Relaxed structures: Nb2Ti3Mo4

In Nb2Ti3Mo4, every Mo atom was replaced by V or Cu. Each began in the structure of Nb2Ti3Mo4, and the atoms and the lattice relaxed within its symmetry.

Nb2Ti3Mo4 (P-3m1), relaxed in vdW-DF-cx (VASP):
{"group": "P-3m1", "cell": {"a": 4.518, "c": 8.165}, "sites": [["Mo", "2c", 0, 0, 0.3448], ["Mo", "2d", "1/3", "2/3", 0.889], ["Nb", "2d", "1/3", "2/3", 0.2184], ["Ti", "1a", 0, 0, 0], ["Ti", "2d", "1/3", "2/3", 0.5684]]}

Nb2Ti3V4 (P-3m1), relaxed in PBEsol (our DFT code):
{"group": "P-3m1", "cell": {"a": 4.596, "c": 7.455}, "sites": [["Nb", "2d", "1/3", "2/3", 0.2146], ["Ti", "1a", 0, 0, 0], ["Ti", "2d", "1/3", "2/3", 0.5611], ["V", "2c", 0, 0, 0.3526], ["V", "2d", "1/3", "2/3", 0.9013]]}

Nb2Ti3V4 (P-3m1), relaxed in HSE06 (our DFT code):
{"group": "P-3m1", "cell": {"a": 4.728, "c": 7.226}, "sites": [["Nb", "2d", "1/3", "2/3", 0.2142], ["Ti", "1a", 0, 0, 0], ["Ti", "2d", "1/3", "2/3", 0.565], ["V", "2c", 0, 0, 0.3658], ["V", "2d", "1/3", "2/3", 0.9016]]}

Nb2Ti3Cu4 (P-3m1), unstable to distortion according to a learned potential, relaxed in PBEsol (our DFT code):
{"group": "P-3m1", "cell": {"a": 4.367, "c": 7.962}, "sites": [["Cu", "2c", 0, 0, 0.3463], ["Cu", "2d", "1/3", "2/3", 0.8978], ["Nb", "2d", "1/3", "2/3", 0.2226], ["Ti", "1a", 0, 0, 0], ["Ti", "2d", "1/3", "2/3", 0.5737]]}

Nb2Ti3Cu4 (P-3m1), unstable to distortion according to a learned potential, relaxed in vdW-DF-cx (VASP):
{"group": "P-3m1", "cell": {"a": 4.384, "c": 7.976}, "sites": [["Cu", "2c", 0, 0, 0.3458], ["Cu", "2d", "1/3", "2/3", 0.8971], ["Nb", "2d", "1/3", "2/3", 0.2237], ["Ti", "1a", 0, 0, 0], ["Ti", "2d", "1/3", "2/3", 0.5732]]}

Nb2Ti3Cu4 (P-3m1), unstable to distortion according to a learned potential, relaxed in HSE06 (our DFT code):
{"group": "P-3m1", "cell": {"a": 4.395, "c": 8.097}, "sites": [["Cu", "2c", 0, 0, 0.346], ["Cu", "2d", "1/3", "2/3", 0.8936], ["Nb", "2d", "1/3", "2/3", 0.2203], ["Ti", "1a", 0, 0, 0], ["Ti", "2d", "1/3", "2/3", 0.5741]]}

Nb2Ti3Cu4 (P-3m1), held on the lattice of Nb2Ti3Mo4, relaxed in r2SCAN (our DFT code):
{"group": "P-3m1", "cell": {"a": 4.547, "c": 8.215}, "sites": [["Cu", "2c", 0, 0, 0.3472], ["Cu", "2d", "1/3", "2/3", 0.9002], ["Nb", "2d", "1/3", "2/3", 0.2229], ["Ti", "1a", 0, 0, 0], ["Ti", "2d", "1/3", "2/3", 0.5761]]}

Nb2Ti3Cu4 (P-3m1), held on the lattice of Nb2Ti3Mo4, relaxed in PBEsol (our DFT code):
{"group": "P-3m1", "cell": {"a": 4.506, "c": 8.144}, "sites": [["Cu", "2c", 0, 0, 0.3458], ["Cu", "2d", "1/3", "2/3", 0.9017], ["Nb", "2d", "1/3", "2/3", 0.2257], ["Ti", "1a", 0, 0, 0], ["Ti", "2d", "1/3", "2/3", 0.5753]]}

Nb2Ti3Cu4 (P-3m1), held on the lattice of Nb2Ti3Mo4, relaxed in HSE06 (our DFT code):
{"group": "P-3m1", "cell": {"a": 4.527, "c": 8.22}, "sites": [["Cu", "2c", 0, 0, 0.3441], ["Cu", "2d", "1/3", "2/3", 0.8942], ["Nb", "2d", "1/3", "2/3", 0.2229], ["Ti", "1a", 0, 0, 0], ["Ti", "2d", "1/3", "2/3", 0.5739]]}
